Relaxed structures: TaCo2Al

Films of TaCo2Al with (110) faces were cut to different thicknesses. Each has the bulk's composition, and bare surfaces. The in-plane lattice was held at the bulk's, and all atoms relaxed.

The (110) surface of TaCo2Al (Fm-3m), 4.2 Å film, spin-polarized, relaxed in r2SCAN:
8
Lattice="4.1868 0 0 0 5.9211 0 0 0 15.0821" pbc="T T F"
Al 2.093 0 6.472
Ta 2.093 2.961 6.539
Co 0 1.442 6.627
Co 0 4.48 6.627
Ta 0 0 8.543
Co 2.093 1.519 8.455
Co 2.093 4.402 8.455
Al 0 2.961 8.61

The (110) surface of TaCo2Al (Fm-3m), 4.2 Å film, spin-polarized, relaxed in PBEsol:
8
Lattice="4.1641 0 0 0 5.8889 0 0 0 15.0821" pbc="T T F"
Al 2.082 0 6.415
Co 0 1.417 6.647
Ta 2.082 2.944 6.557
Co 0 4.472 6.647
Co 2.082 1.527 8.435
Co 2.082 4.361 8.435
Ta 0 0 8.525
Al 0 2.944 8.667

The (110) surface of TaCo2Al (Fm-3m), 6.2 Å film, spin-polarized, relaxed in r2SCAN:
12
Lattice="4.1868 0 0 0 5.9211 0 0 0 17.1642" pbc="T T F"
Al 2.093 0 6.437
Ta 2.093 2.961 6.505
Co 0 1.478 6.626
Co 0 4.443 6.626
Ta 0 0 8.582
Co 2.093 1.54 8.582
Al 0 2.961 8.582
Co 2.093 4.381 8.582
Co 0 1.478 10.538
Co 0 4.443 10.538
Al 2.093 0 10.727
Ta 2.093 2.961 10.659

The (110) surface of TaCo2Al (Fm-3m), 6.2 Å film, spin-polarized, relaxed in PBEsol:
12
Lattice="4.1641 0 0 0 5.8889 0 0 0 17.1642" pbc="T T F"
Al 2.082 0 6.418
Ta 2.082 2.944 6.517
Co 0 1.473 6.661
Co 0 4.416 6.661
Ta 0 0 8.582
Co 2.082 1.544 8.582
Al 0 2.944 8.582
Co 2.082 4.345 8.582
Co 0 1.473 10.503
Co 0 4.416 10.503
Ta 2.082 2.944 10.647
Al 2.082 0 10.746

The (110) surface of TaCo2Al (Fm-3m), 8.3 Å film, spin-polarized, relaxed in r2SCAN:
16
Lattice="4.1868 0 0 0 5.9211 0 0 0 19.2463" pbc="T T F"
Al 2.093 0 6.423
Ta 2.093 2.961 6.489
Co 0 1.474 6.617
Co 0 4.447 6.617
Co 2.093 1.505 8.542
Co 2.093 4.416 8.542
Ta 0 0 8.565
Al 0 2.961 8.587
Al 2.093 0 10.659
Co 0 1.455 10.704
Ta 2.093 2.961 10.681
Co 0 4.466 10.704
Co 2.093 1.487 12.629
Co 2.093 4.434 12.629
Ta 0 0 12.757
Al 0 2.961 12.823

The (110) surface of TaCo2Al (Fm-3m), 8.3 Å film, spin-polarized, relaxed in PBEsol:
16
Lattice="4.1641 0 0 0 5.8889 0 0 0 19.2463" pbc="T T F"
Al 2.082 0 6.412
Ta 2.082 2.944 6.524
Co 0 1.483 6.683
Co 0 4.406 6.683
Ta 0 0 8.561
Co 2.082 1.507 8.572
Al 0 2.944 8.606
Co 2.082 4.382 8.572
Al 2.082 0 10.64
Co 0 1.437 10.674
Ta 2.082 2.944 10.685
Co 0 4.452 10.674
Co 2.082 1.461 12.563
Co 2.082 4.428 12.563
Ta 0 0 12.723
Al 0 2.944 12.834
